Relaxed structures: Rh3Sn

In Rh3Sn, a fraction x of the Sn atoms was replaced by Pb. Every composition used one cell of 8 atoms with 2 of these sites, and the atoms and the lattice relaxed.

Rh3Sn (Fmmm), relaxed in r2SCAN (our DFT code):
{"group": "Fmmm", "cell": {"a": 5.643, "b": 5.644, "c": 7.586}, "sites": [["Rh", "4a", 0, 0, 0], ["Rh", "8f", 0.25, 0.25, 0.25], ["Sn", "4b", 0, 0, 0.5]]}

Rh3Sn (started in Fmmm), relaxed in SOGGA (VASP):
{"group": "I4/mmm", "cell": {"a": 3.951, "c": 7.546}, "sites": [["Rh", "2a", 0, 0, 0], ["Rh", "4d", 0, 0.5, 0.25], ["Sn", "2b", 0, 0, 0.5]]}

Rh3Sn (Fmmm), relaxed in HSE06 (our DFT code):
{"group": "Fmmm", "cell": {"a": 5.648, "b": 5.652, "c": 7.476}, "sites": [["Rh", "4a", 0, 0, 0], ["Rh", "8f", 0.25, 0.25, 0.25], ["Sn", "4b", 0, 0, 0.5]]}

Rh3Sn (Fmmm), relaxed in HSE12 (our DFT code):
{"group": "Fmmm", "cell": {"a": 5.644, "b": 5.65, "c": 7.445}, "sites": [["Rh", "4a", 0, 0, 0], ["Rh", "8f", 0.25, 0.25, 0.25], ["Sn", "4b", 0, 0, 0.5]]}

Rh6SnPb (Cmmm), relaxed in PBEsol (our DFT code) (doubtful: it relaxed to a cell whose proportions differ from the given one's by over 8%):
{"group": "Cmmm", "cell": {"a": 5.651, "b": 7.599, "c": 5.662}, "sites": [["Pb", "2b", 0, 0.5, 0], ["Rh", "2a", 0, 0, 0], ["Rh", "2c", 0, 0.5, 0.5], ["Rh", "8m", 0.25, 0.25, 0.2554], ["Sn", "2d", 0, 0, 0.5]]}

Rh6SnPb (Cmmm), relaxed in SOGGA (VASP):
{"group": "Cmmm", "cell": {"a": 5.629, "b": 7.576, "c": 5.64}, "sites": [["Pb", "2b", 0, 0.5, 0], ["Rh", "2a", 0, 0, 0], ["Rh", "2c", 0, 0.5, 0.5], ["Rh", "8m", 0.25, 0.25, 0.255], ["Sn", "2d", 0, 0, 0.5]]}

Rh6SnPb (Cmmm), relaxed in HSE06 (our DFT code):
{"group": "Cmmm", "cell": {"a": 5.687, "b": 7.497, "c": 5.72}, "sites": [["Pb", "2b", 0, 0.5, 0], ["Rh", "2a", 0, 0, 0], ["Rh", "2c", 0, 0.5, 0.5], ["Rh", "8m", 0.25, 0.25, 0.257], ["Sn", "2d", 0, 0, 0.5]]}

Rh6SnPb (Cmmm), relaxed in HSE12 (our DFT code):
{"group": "Cmmm", "cell": {"a": 5.683, "b": 7.472, "c": 5.71}, "sites": [["Pb", "2b", 0, 0.5, 0], ["Rh", "2a", 0, 0, 0], ["Rh", "2c", 0, 0.5, 0.5], ["Rh", "8m", 0.25, 0.25, 0.2557], ["Sn", "2d", 0, 0, 0.5]]}

Rh3Pb (Fmmm), relaxed in r2SCAN (our DFT code):
{"group": "Fmmm", "cell": {"a": 5.738, "b": 5.739, "c": 7.668}, "sites": [["Pb", "4b", 0, 0, 0.5], ["Rh", "4a", 0, 0, 0], ["Rh", "8f", 0.25, 0.25, 0.25]]}

Rh3Pb (started in Fmmm), relaxed in PBEsol (our DFT code) (doubtful: it relaxed to a cell whose proportions differ from the given one's by over 8%):
{"group": "I4/mmm", "cell": {"a": 4.028, "c": 7.647}, "sites": [["Pb", "2b", 0, 0, 0.5], ["Rh", "2a", 0, 0, 0], ["Rh", "4d", 0, 0.5, 0.25]]}

Rh3Pb (Fmmm), relaxed in HSE06 (our DFT code):
{"group": "Fmmm", "cell": {"a": 5.738, "b": 5.74, "c": 7.553}, "sites": [["Pb", "4b", 0, 0, 0.5], ["Rh", "4a", 0, 0, 0], ["Rh", "8f", 0.25, 0.25, 0.25]]}
